Crystal record: C4H6P10 (P21/c)

C4H6P10 was modelled from C4H6N10 (P21/c) by replacing N by P.

Method
r2SCAN+D3(BJ): meta-GGA DFT (our DFT code), gave the structure
HSE06+D3(BJ): hybrid DFT (VASP), at the r2SCAN+D3(BJ) geometry
rVV10: plane-wave DFT (our DFT code), relaxed for itself

Computing times, on virtual CPUs of a shared AMD EPYC server
Method | k-points | One run
r2SCAN+D3(BJ) (our DFT code) | 8×2×3 | 93 s on 2 CPUs
rVV10 (our DFT code) | 8×2×3 | 74 s on 2 CPUs
r2SCAN (our DFT code) | 8×2×3 | 54 s on 2 CPUs
HISS (our DFT code) | 4×1×2 | 82 s on 2 CPUs
HSE06+D3(BJ) (VASP) | 4×1×2 | not given
One run is the wall time to compute the 40-atom cell from scratch, at fixed geometry with those k-points, plus any analysis of its bands, orbitals and charges, which differs between methods. Semilocal runs correct the energies, forces and stresses of HSE06+D3(BJ) (VASP) for a coarse k-mesh, and a single run's time leaves them out.

An atom moved by 1.2 Å as the cell relaxed, so its bonds may not be those that it was built with. The cell's proportions changed by 23% as it relaxed. The formation energy's elemental references include diamond-cubic C and orthorhombic P. The HSE06+D3(BJ) k-mesh is coarse, which can put its gap about 0.05 eV off.

Structure
data_C4H6P10
_symmetry_space_group_name_H-M 'P21/c'
_symmetry_Int_Tables_number 14
_cell_length_a 4.201
_cell_length_b 14.545
_cell_length_c 9.963
_cell_angle_alpha 90
_cell_angle_beta 91.86
_cell_angle_gamma 90
loop_
_atom_site_label
_atom_site_fract_x
_atom_site_fract_y
_atom_site_fract_z
H1 0.4738 0.1691 0.1616
H2 0.2108 0.5408 0.1642
H3 0.9605 0.4091 0.0222
C1 0.2001 0.8876 0.1336
C2 0.0925 0.7055 0.153
P1 0.7122 0.2337 0.1971
P2 0.5575 0.3712 0.2229
P3 0.0251 0.2982 0.4449
P4 0.1975 0.0019 0.0675
P5 0.0559 0.0919 0.3855

Stability
In r2SCAN+D3(BJ) it is unstable against its elements.

Properties
Method | Band gap (eV) | Formation energy (eV/atom) | Volume per atom (Å³)
r2SCAN+D3(BJ) | 0.35 | 0.285 | 15.21
HSE06+D3(BJ) | 0.59 | n/a | n/a
rVV10 | 0.43 | 0.251 | 16.14

In r2SCAN+D3(BJ) the gap is indirect; the valence edge is mainly P p and C p; the conduction edge is mainly P p.